Cubic Sc3MnS4 from first principles

This crystal was derived from ScS (Fm-3m) by replacing 25% of the Sc by Mn in an ordered pattern.

The geometry is from r2SCAN (VASP, 500 eV cutoff) under symmetry constraints. Single-point runs followed with the hybrid HSE06 (VASP). Values from PBEsol (VASP) follow a separate relaxation.

Computing times, on virtual CPUs of a shared Intel Xeon server
Method | k-points | One run
r2SCAN (VASP) | 8×8×8 | not given
r2SCAN (GPAW) | 8×8×8 | 14 min on 2 CPUs
PBEsol (VASP) | 8×8×8 | not given
HSE06 (VASP) | 6×6×6 | not given
PBEsol+DMFT (w2dynamics) | 10×10×10 | not given
One run is the wall time to compute the 8-atom cell from scratch, at fixed geometry with those k-points, plus any analysis of its bands, orbitals and charges, which differs between methods. HSE06 (VASP) takes its exact exchange from every second k-point along each axis. DMFT's k-points and times are for primitive cells, which can have fewer atoms, and one run covers its bands and all the iterations of its loop.

A machine-learned potential finds that this structure, once disturbed, distorts and gains at least 10 meV per atom. The formation energy's elemental references include antiferromagnetic fcc Mn and the S8 molecule. HSE06 tends to make a metal's bands too wide and its moments too large, so a GGA is often nearer to measurement. The density of states is a broadened average over interpolated bands, and can be 20% or more from the value at the Fermi level itself. Bulk Sc3MnS4 was computed with parallel spins. At its relaxed geometry under PBEsol, the lower of two antiparallel starts ends within 15 meV per magnetic atom, so the true order is left open.

The crystal is cubic, Pm-3m (No. 221), with a = 5.206 Å. Its sites are S 1b (1/2, 1/2, 1/2), 3d (0, 0, 1/2); Mn 1a (0, 0, 0); Sc 3c (0, 1/2, 1/2).

Formation energy (eV/atom): r2SCAN gives −1.852, PBEsol gives −1.627
Spin moment per atom (μB): r2SCAN gives 0.53, HSE06 gives 0.44, PBEsol gives 0.52
Volume per atom (Å³): r2SCAN gives 17.64, PBEsol gives 16.87
Bulk modulus (GPa): r2SCAN gives 101, PBEsol gives 103
Density of states within 0.4 eV of E_F (states/eV per atom): r2SCAN gives 0.43, HSE06 gives 0.30, PBEsol gives 0.47
Shear modulus (GPa): r2SCAN gives 57, PBEsol gives 55

It has no band gap in r2SCAN, and the states at the Fermi level are mainly Sc d. It has none in HSE06 either. Dynamical mean-field theory (PBEsol+DMFT in w2dynamics; U = 6 eV and J = 0.76 eV on Mn d; a static U of 3 eV on S p) describes the paramagnet at 600 K. Such results depend on U and J, and some true Mott insulators stay metals. The paramagnet is a metal whose carriers scatter strongly off the large moments of Mn, so no mass enhancement is given. It has unscreened d moments of up to 3.9 μB.

At 0 K, the machine-learned potential PET-OMat-S finds a vibration that is very soft or unstable.